Trigonal Ge3N2 from first principles

Ge3N2 was derived from Hf3N2 (R-3m) by replacing Hf by Ge.

PBE: plane-wave DFT (VASP), gave the structure
PET-MAD-S 1.6: machine-learned potential, relaxed for itself

Computing times, on virtual CPUs of a shared server
Method | k-points | One run
PBE (VASP) | 16×16×16 | 3.3 min on 2 CPUs
PET-MAD-S 1.6 | n/a | under 1 s on 1 CPU
One run is the wall time to compute the 5-atom cell from scratch, at fixed geometry with those k-points, plus any analysis of its bands, orbitals and charges, which differs between methods.

A machine-learned potential finds that this structure, once disturbed, distorts and gains at least 304 meV per atom. The density of states is a broadened average over interpolated bands, and can be 20% or more from the value at the Fermi level itself.

The crystal is trigonal, R-3m (No. 166, hexagonal axes), with a = 2.980 Å, c = 25.315 Å. Its sites are N 6c (0, 0, 0.3772); Ge 6c (0, 0, 0.2218), 3a (0, 0, 0).

Property | PBE | PET-MAD-S 1.6
Formation energy (eV/atom) | 0.527 | 0.616
Volume per atom (Å³) | 12.98 | 12.82
Density of states at E_F (states/eV per atom) | 0.30 | n/a

It has no band gap in PBE, and the states at the Fermi level are mainly Ge p and N p.

At 0 K, PET-MAD-S 1.6 finds it unstable, with imaginary vibration at the zone centre (down to 177i cm⁻¹). In PBE it is unstable against its elements.